Relaxed structures: W8SiSe15

A second Si atom was put on Se sites at different distances from the first, in Si-doped WSe2. All runs used one cell of 24 atoms, in which the atoms and the lattice relaxed.

W8SiSe15 (P3m1), relaxed in r2SCAN+rVV10:
{"group": "P3m1", "cell": {"a": 6.643, "c": 12.973}, "sites": [["Se", "1a", 0, 0, 0.8695], ["Se", "1c", "2/3", "1/3", 0.124], ["Se", "1c", "2/3", "1/3", 0.3791], ["Se", "3d", 0.1657, 0.3314, 0.3791], ["Se", "3d", 0.167, 0.334, 0.1234], ["Se", "3d", 0.5008, 0.0015, 0.6176], ["Se", "3d", 0.5023, 0.0046, 0.8765], ["Si", "1a", 0, 0, 0.6446], ["W", "1a", 0, 0, 0.2506], ["W", "1c", "2/3", "1/3", 0.7457], ["W", "3d", 0, 0.5, 0.2518], ["W", "3d", 0.1735, 0.347, 0.7471]]}

W8SiSe15 (P3m1), relaxed in rVV10:
{"group": "P3m1", "cell": {"a": 6.748, "c": 13.035}, "sites": [["Se", "1a", 0, 0, 0.8719], ["Se", "1c", "2/3", "1/3", 0.1217], ["Se", "1c", "2/3", "1/3", 0.3803], ["Se", "3d", 0.1657, 0.3314, 0.3803], ["Se", "3d", 0.167, 0.3339, 0.1211], ["Se", "3d", 0.5007, 0.0015, 0.6163], ["Se", "3d", 0.5023, 0.0047, 0.8788], ["Si", "1a", 0, 0, 0.6442], ["W", "1a", 0, 0, 0.25], ["W", "1c", "2/3", "1/3", 0.7461], ["W", "3d", 0.0001, 0.5, 0.2512], ["W", "3d", 0.1735, 0.3469, 0.7476]]}

W4SiSe7 (P-6m2), close pair, relaxed in r2SCAN+rVV10:
{"group": "P-6m2", "cell": {"a": 6.692, "c": 12.882}, "sites": [["Se", "2i", "2/3", "1/3", 0.1278], ["Se", "6n", 0.1663, 0.3326, 0.1281], ["Se", "6n", 0.5026, 0.0051, 0.3691], ["Si", "2g", 0, 0, 0.4033], ["W", "1a", 0, 0, 0], ["W", "1f", "2/3", "1/3", 0.5], ["W", "3j", 0.5, 0.0001, 0], ["W", "3k", 0.1784, 0.3568, 0.5]]}

W4SiSe7 (P-6m2), close pair, relaxed in rVV10:
{"group": "P-6m2", "cell": {"a": 6.795, "c": 12.949}, "sites": [["Se", "2i", "2/3", "1/3", 0.1294], ["Se", "6n", 0.1663, 0.3325, 0.1298], ["Se", "6n", 0.5025, 0.005, 0.3673], ["Si", "2g", 0, 0, 0.4023], ["W", "1a", 0, 0, 0], ["W", "1f", "2/3", "1/3", 0.5], ["W", "3j", 0, 0.5, 0], ["W", "3k", 0.1783, 0.3567, 0.5]]}

W4SiSe7 (C2/m), middle pair, relaxed in r2SCAN+rVV10:
{"group": "C2/m", "cell": {"a": 11.448, "b": 6.607, "c": 13.108, "beta": 102.93}, "sites": [["Se", "4i", 0.0708, 0, 0.6144], ["Se", "4i", 0.1341, 0.5, 0.8713], ["Se", "4i", 0.1381, 0, 0.8695], ["Se", "8j", 0.1165, 0.2482, 0.1281], ["Se", "8j", 0.1774, 0.2456, 0.3851], ["Si", "4i", 0.0527, 0.5, 0.5993], ["W", "4i", 0.0625, 0, 0.256], ["W", "4i", 0.0638, 0.5, 0.2578], ["W", "8j", 0.1827, 0.2599, 0.7379]]}

W4SiSe7 (C2/m), middle pair, relaxed in rVV10:
{"group": "C2/m", "cell": {"a": 11.632, "b": 6.709, "c": 13.217, "beta": 103.23}, "sites": [["Se", "4i", 0.069, 0, 0.1157], ["Se", "4i", 0.1345, 0.5, 0.3756], ["Se", "4i", 0.1382, 0, 0.3733], ["Se", "8j", 0.1162, 0.2487, 0.6241], ["Se", "8j", 0.1792, 0.2459, 0.8842], ["Si", "4i", 0.0521, 0.5, 0.1009], ["W", "4i", 0.0636, 0, 0.7533], ["W", "4i", 0.0637, 0.5, 0.7555], ["W", "8j", 0.1819, 0.2606, 0.2404]]}

W4SiSe7 (Cm), far pair, spin-polarized, relaxed in r2SCAN+rVV10:
{"group": "Cm", "cell": {"a": 11.363, "b": 6.629, "c": 12.899, "beta": 90.01}, "sites": [["Se", "2a", 0.1683, 0, 0.1175], ["Se", "2a", 0.1683, 0.5, 0.3823], ["Se", "2a", 0.3321, 0, 0.621], ["Se", "2a", 0.3321, 0.5, 0.8792], ["Se", "2a", 0.3332, 0.5, 0.6209], ["Se", "2a", 0.3333, 0, 0.8793], ["Se", "4b", 0.0832, 0.2485, 0.6208], ["Se", "4b", 0.0833, 0.2515, 0.8794], ["Se", "4b", 0.4168, 0.25, 0.1223], ["Se", "4b", 0.4168, 0.25, 0.3775], ["Si", "2a", 0.1638, 0, 0.3764], ["Si", "2a", 0.1639, 0.5, 0.1234], ["W", "2a", 0.1659, 0.5, 0.7494], ["W", "2a", 0.1659, 0, 0.7508], ["W", "2a", 0.329, 0, 0.2492], ["W", "2a", 0.329, 0.5, 0.2506], ["W", "4b", 0.0915, 0.25, 0.2499], ["W", "4b", 0.416, 0.25, 0.7501]]}

W4SiSe7 (Cm), far pair, spin-polarized, relaxed in rVV10 (doubtful):
{"group": "Cm", "cell": {"a": 11.535, "b": 6.718, "c": 12.979, "beta": 90.0}, "sites": [["Se", "2a", 0.1685, 0.5, 0.3854], ["Se", "2a", 0.1685, 0, 0.1148], ["Se", "2a", 0.3317, 0, 0.6192], ["Se", "2a", 0.3317, 0.5, 0.8809], ["Se", "2a", 0.333, 0.5, 0.6192], ["Se", "2a", 0.333, 0, 0.8808], ["Se", "4b", 0.0831, 0.248, 0.6189], ["Se", "4b", 0.0831, 0.252, 0.8811], ["Se", "4b", 0.4175, 0.2495, 0.3786], ["Se", "4b", 0.4176, 0.2506, 0.1214], ["Si", "2a", 0.1619, 0, 0.3801], ["Si", "2a", 0.162, 0.5, 0.1195], ["W", "2a", 0.1656, 0.5, 0.7491], ["W", "2a", 0.1656, 0, 0.7509], ["W", "2a", 0.3275, 0.5, 0.2501], ["W", "2a", 0.3278, 0, 0.2499], ["W", "4b", 0.0944, 0.2502, 0.25], ["W", "4b", 0.4159, 0.25, 0.75]]}
